Tetragonal Mg2Ni3PdAl2 from first principles

This crystal was derived from MgNi2Al (P4/mmm) by replacing 25% of the Ni by Pd in an ordered pattern.

r2SCAN: meta-GGA DFT (our DFT code), gave the structure
HSE06: hybrid DFT (our DFT code), relaxed for itself
PBEsol: plane-wave DFT (our DFT code), relaxed for itself

Computing times, on virtual CPUs of a shared AMD EPYC server
Method | k-points | One run
r2SCAN (our DFT code) | 9×9×9 | 88 s on 1 CPU
PBEsol (our DFT code) | 9×9×9 | 46 s on 1 CPU
LAK (VASP) | 9×9×9 | not given
HSE06 (our DFT code) | 7×7×7 | 55 s on 6 CPUs
One run is the wall time to compute the 8-atom cell from scratch, at fixed geometry with those k-points, plus any analysis of its bands, orbitals and charges, which differs between methods.

The properties listed below are for a state with no moment on Ni. HSE06 tends to make a metal's bands too wide and its moments too large, so a GGA is often nearer to measurement. The density of states is a broadened average over interpolated bands, and can be 20% or more from the value at the Fermi level itself.

The crystal is tetragonal (I4mm). Its primitive cell in POSCAR format:
Mg2Ni3PdAl2
1.0
0 0 -4.1135
-4.1135 0 0
2.0568 6.3103 2.0568
Mg Al Pd Ni
2 2 1 3
Direct
0.9957 0.9957 0.9913
0.4957 0.4957 0.9913
0.2552 0.2552 0.5104
0.7552 0.7552 0.5104
0.1336 0.6336 0.2673
0.6424 0.1424 0.2848
0.3619 0.8619 0.7238
0.8603 0.3603 0.7207

Property | r2SCAN | HSE06 | PBEsol
Formation energy (eV/atom) | −0.509 | −0.586 | −0.515
Volume per atom (Å³) | 13.35 | 13.40 | 13.29
Bulk modulus (GPa) | n/a | n/a | 122
Density of states within 0.4 eV of E_F (states/eV per atom) | 0.45 | 0.35 | 0.46
Shear modulus (GPa) | n/a | n/a | 48
Debye temperature from elasticity (K) | n/a | n/a | 399

It has no band gap in r2SCAN. It has none in HSE06 either. The force field EAM has no result, as it relaxes the crystal to another structure.

At 0 K, r2SCAN finds no imaginary vibration at the zone centre. Its r2SCAN energy of mixing from MgNi2Al and MgPd2Al in the P4/mmm structure is +13 meV/atom.